Relaxed structures: PbO2

Films of PbO2 with (100) faces were cut to different thicknesses. Each has the bulk's composition, and bare surfaces. The in-plane lattice was held at the bulk's, and all atoms relaxed.

The (100) surface of PbO2 (Pbcn), 5.1 Å film, relaxed in PBEsol:
12
Lattice="5.9311 0 0 0 5.4783 0 0 0 17.9134" pbc="T T F"
O 0.407 2.398 6.608
O 5.524 5.137 6.608
Pb 5.05 1.348 7.786
Pb 0.881 4.087 7.786
O 3.439 0.363 8.677
O 2.492 3.102 8.677
O 0.473 0.363 9.237
O 5.458 3.102 9.237
Pb 2.084 1.348 10.127
Pb 3.847 4.087 10.127
O 3.373 2.398 11.305
O 2.559 5.137 11.305

The (100) surface of PbO2 (Pbcn), 7.6 Å film, relaxed in PBEsol:
18
Lattice="5.9311 0 0 0 5.4783 0 0 0 20.4464" pbc="T T F"
O 0.6 2.307 6.578
O 5.331 5.046 6.578
Pb 5.086 1.267 7.741
Pb 0.845 4.006 7.741
O 3.521 0.378 8.947
O 2.411 3.117 8.947
O 0.654 0.289 8.984
O 5.277 3.028 8.984
Pb 2.012 1.37 10.223
Pb 3.919 4.109 10.223
O 0.654 2.45 11.463
O 3.521 2.361 11.499
O 2.411 5.1 11.499
O 5.277 5.189 11.463
Pb 5.086 1.473 12.706
Pb 0.845 4.212 12.706
O 0.6 0.432 13.868
O 5.331 3.171 13.868

The (100) surface of PbO2 (Pbcn), 10.1 Å film, relaxed in PBEsol:
24
Lattice="5.9311 0 0 0 5.4783 0 0 0 22.9793" pbc="T T F"
O 0.58 2.34 6.569
O 5.351 5.079 6.569
Pb 5.072 1.303 7.732
Pb 0.859 4.043 7.732
O 0.627 0.332 8.985
O 3.524 0.421 8.952
O 5.304 3.071 8.985
O 2.407 3.16 8.952
Pb 1.956 1.427 10.224
Pb 3.975 4.166 10.224
O 3.531 2.395 11.41
O 2.4 5.134 11.41
O 0.566 2.395 11.569
O 5.365 5.134 11.569
Pb 4.922 1.427 12.755
Pb 1.009 4.166 12.755
O 3.592 0.332 13.994
O 0.558 0.421 14.028
O 2.339 3.071 13.994
O 5.373 3.16 14.028
Pb 2.106 1.303 15.247
Pb 3.825 4.043 15.247
O 3.545 2.34 16.411
O 2.386 5.079 16.411
